Relaxed structures: Ga4AsSb3

The amount of Al in Ga4AsSb3 was varied, by putting it in place of one Ga atom (site 2 of 6) in cells of 64, 32 and 16 atoms. In each cell the atoms and the lattice relaxed.

Al substituting for Ga (site 2 of 6) in Ga4AsSb3 (Cm), 12.5% Al, relaxed in r2SCAN+D3(BJ) (our DFT code):
16
Lattice="-2.4507 0 6.9021 7.3435 -4.2375 -0.0031 7.3435 4.2375 -0.0031" pbc="T T T"
Ga 3.628 -2.018 0.023
Ga 3.628 2.018 0.023
Ga 7.323 0 0.053
As 2.431 0 0.825
Sb 6.111 -2.157 0.861
Sb 9.811 0 0.885
Sb 6.111 2.157 0.861
Ga 2.442 0 3.303
Ga 6.071 -2.201 3.482
Ga 9.892 0 3.528
Ga 6.071 2.201 3.482
Sb 8.568 -2.149 4.3
Sb 4.871 0 4.308
As 12.262 0 4.326
Sb 8.568 2.149 4.3
Al -2.34 0 6.804

Al substituting for Ga (site 2 of 6) in Ga4AsSb3 (Cm), 12.5% Al, relaxed in HSEsol (our DFT code):
16
Lattice="-2.4412 0 6.8855 7.3155 -4.2221 -0.0029 7.3155 4.2221 -0.0029" pbc="T T T"
Ga 3.614 -2.013 0.023
Ga 3.614 2.013 0.023
Ga 7.296 0 0.05
As 2.425 0 0.825
Sb 6.087 -2.146 0.861
Sb 9.774 0 0.883
Sb 6.087 2.146 0.861
Ga 2.433 0 3.297
Ga 6.049 -2.192 3.474
Ga 9.851 0 3.517
Ga 6.049 2.192 3.474
Sb 8.536 -2.142 4.292
Sb 4.853 0 4.298
As 12.214 0 4.311
Sb 8.536 2.142 4.292
Al -2.334 0 6.788

Al substituting for Ga (site 2 of 6) in Ga4AsSb3 (Cm), 12.5% Al, relaxed in LDA (CP2K):
16
Lattice="-2.4358 0 6.8571 7.3003 -4.2121 -0.0026 7.3003 4.2121 -0.0026" pbc="T T T"
Ga 3.608 -2.011 0.022
Ga 3.608 2.011 0.022
Ga 7.282 0 0.052
As 2.417 0 0.823
Sb 6.076 -2.143 0.854
Sb 9.752 0 0.879
Sb 6.076 2.143 0.854
Ga 2.428 0 3.292
Ga 6.038 -2.183 3.458
Ga 9.829 0 3.503
Ga 6.038 2.183 3.458
Sb 8.517 -2.135 4.273
Sb 4.843 0 4.281
As 12.19 0 4.297
Sb 8.517 2.135 4.273
Al -2.331 0 6.763
